Relaxed structures: MnS

In MnS, every Mn atom was replaced by Mg or Co. Each began in the structure of MnS, and the atoms and the lattice relaxed within its symmetry.

MnS (I-4m2), spin-polarized, relaxed in AM05 (VASP):
{"group": "I-4m2", "cell": {"a": 3.85, "c": 5.271}, "sites": [["Mn", "2a", 0, 0, 0], ["S", "2c", 0, 0.5, 0.25]]}

MgS (started in F-43m), relaxed in B3LYP (VASP):
{"group": "I-4m2", "cell": {"a": 4.026, "c": 5.699}, "sites": [["Mg", "2a", 0, 0, 0], ["S", "2c", 0, 0.5, 0.25]]}

CoS (F-43m), unstable to distortion according to a learned potential, relaxed in PBEsol (our DFT code):
{"group": "F-43m", "cell": {"a": 4.888}, "sites": [["Co", "4a", 0, 0, 0], ["S", "4c", 0.25, 0.25, 0.25]]}

CoS (started in F-43m), unstable to distortion according to a learned potential, relaxed in LDA (CP2K):
{"group": "I-4m2", "cell": {"a": 3.432, "c": 4.851}, "sites": [["Co", "2a", 0, 0, 0], ["S", "2c", 0, 0.5, 0.25]]}

MgS (I-4m2), held on the lattice of MnS, relaxed in AM05 (VASP):
{"group": "I-4m2", "cell": {"a": 3.849, "c": 5.268}, "sites": [["Mg", "2a", 0, 0, 0], ["S", "2c", 0, 0.5, 0.25]]}
